Relaxed structures: Sr2Pb

Films of Sr2Pb with (001) faces were cut to different thicknesses. Each has the bulk's composition, and bare surfaces. The in-plane lattice was held at the bulk's, and all atoms relaxed.

Sr2Pb (Pnma), relaxed in r2SCAN:
{"group": "Pnma", "cell": {"a": 8.52, "b": 5.43, "c": 10.148}, "sites": [["Pb", "4c", 0.2482, 0.75, 0.605], ["Sr", "4c", 0.0198, 0.25, 0.8204], ["Sr", "4c", 0.1546, 0.25, 0.4251]]}

The (001) surface of Sr2Pb (Pnma), 5.0 Å film, relaxed in r2SCAN:
6
Lattice="8.5197 0 0 0 5.4304 0 0 0 16.766" pbc="T T F"
Sr 7.727 1.358 6.971
Sr 3.469 4.073 6.97
Pb 2.13 1.358 8.381
Pb 6.39 4.073 8.385
Sr 5.05 1.358 9.796
Sr 0.792 4.073 9.795

The (001) surface of Sr2Pb (Pnma), 5.0 Å film, relaxed in PBEsol:
6
Lattice="8.23 0 0 0 5.4303 0 0 0 16.766" pbc="T T F"
Sr 7.413 1.358 6.939
Sr 3.299 4.073 6.94
Pb 2.057 1.358 8.383
Pb 6.173 4.073 8.383
Sr 4.931 1.358 9.826
Sr 0.817 4.073 9.827

The (001) surface of Sr2Pb (Pnma), 10.1 Å film, relaxed in r2SCAN:
12
Lattice="8.5197 0 0 0 5.4304 0 0 0 21.8104" pbc="T T F"
Sr 8.263 1.358 6.749
Sr 3.154 4.073 7.462
Pb 6.487 4.073 7.491
Sr 5.54 1.358 9.248
Pb 2.124 1.358 9.256
Sr 8.511 4.073 10.161
Sr 4.251 4.073 11.65
Sr 1.28 1.358 12.562
Pb 6.384 1.358 12.554
Pb 2.227 4.073 14.319
Sr 7.414 4.073 14.349
Sr 4.003 1.358 15.062

The (001) surface of Sr2Pb (Pnma), 15.1 Å film, relaxed in r2SCAN:
18
Lattice="8.5197 0 0 0 5.4304 0 0 0 26.8549" pbc="T T F"
Sr 8.242 1.358 6.743
Pb 6.452 4.073 7.444
Sr 3.099 4.073 7.479
Sr 5.493 1.358 9.194
Pb 2.088 1.358 9.3
Sr 8.408 4.073 10.187
Sr 4.146 4.073 11.624
Pb 6.401 1.358 12.428
Sr 1.317 1.358 12.618
Sr 7.203 4.073 14.237
Pb 2.119 4.073 14.427
Sr 4.373 1.358 15.23
Sr 0.112 1.358 16.668
Pb 6.432 4.073 17.555
Sr 3.027 4.073 17.661
Pb 2.068 1.358 19.411
Sr 5.421 1.358 19.375
Sr 0.278 4.073 20.112

The (001) surface of Sr2Pb (Pnma), 15.1 Å film, relaxed in PBEsol:
18
Lattice="8.23 0 0 0 5.4303 0 0 0 26.8549" pbc="T T F"
Sr 8.017 1.358 6.715
Sr 2.944 4.073 7.517
Pb 6.29 4.073 7.46
Sr 5.371 1.358 9.189
Pb 2.004 1.358 9.348
Sr 8.124 4.073 10.274
Sr 3.994 4.073 11.549
Pb 6.148 1.358 12.429
Sr 1.344 1.358 12.644
Sr 6.886 4.073 14.211
Pb 2.082 4.073 14.426
Sr 4.236 1.358 15.306
Sr 0.106 1.358 16.581
Pb 6.226 4.073 17.507
Sr 2.859 4.073 17.666
Sr 5.286 1.358 19.338
Pb 1.94 1.358 19.395
Sr 0.213 4.073 20.139

The (001) surface of Sr2Pb (Pnma), 20.2 Å film, relaxed in r2SCAN:
24
Lattice="8.5197 0 0 0 5.4304 0 0 0 31.8993" pbc="T T F"
Sr 8.26 1.358 6.723
Pb 6.467 4.073 7.422
Sr 3.111 4.073 7.469
Sr 5.507 1.358 9.172
Pb 2.101 1.358 9.295
Sr 8.418 4.073 10.171
Sr 4.169 4.073 11.619
Pb 6.427 1.358 12.399
Sr 1.355 1.358 12.619
Sr 7.236 4.073 14.198
Pb 2.141 4.073 14.451
Sr 4.446 1.358 15.251
Sr 0.186 1.358 16.648
Pb 6.401 4.073 17.448
Sr 2.976 4.073 17.701
Sr 5.615 1.358 19.281
Pb 2.167 1.358 19.5
Sr 8.429 4.073 20.281
Sr 4.158 4.073 21.729
Pb 6.361 1.358 22.605
Sr 1.247 1.358 22.727
Sr 7.371 4.073 24.43
Pb 2.208 4.073 24.477
Sr 4 1.358 25.176

The (001) surface of Sr2Pb (Pnma), 20.2 Å film, relaxed in PBEsol:
24
Lattice="8.23 0 0 0 5.4303 0 0 0 31.8993" pbc="T T F"
Sr 8.024 1.358 6.716
Sr 2.945 4.073 7.525
Pb 6.293 4.073 7.455
Sr 5.373 1.358 9.188
Pb 2.001 1.358 9.355
Sr 8.126 4.073 10.269
Sr 4.008 4.073 11.563
Pb 6.167 1.358 12.421
Sr 1.369 1.358 12.656
Sr 6.916 4.073 14.191
Pb 2.099 4.073 14.463
Sr 4.289 1.358 15.328
Sr 0.174 1.358 16.571
Pb 6.214 4.073 17.437
Sr 2.801 4.073 17.709
Sr 5.484 1.358 19.243
Pb 2.052 1.358 19.478
Sr 8.123 4.073 20.337
Sr 4.011 4.073 21.63
Pb 6.116 1.358 22.544
Sr 1.258 1.358 22.711
Pb 2.178 4.073 24.445
Sr 7.06 4.073 24.374
Sr 3.909 1.358 25.183
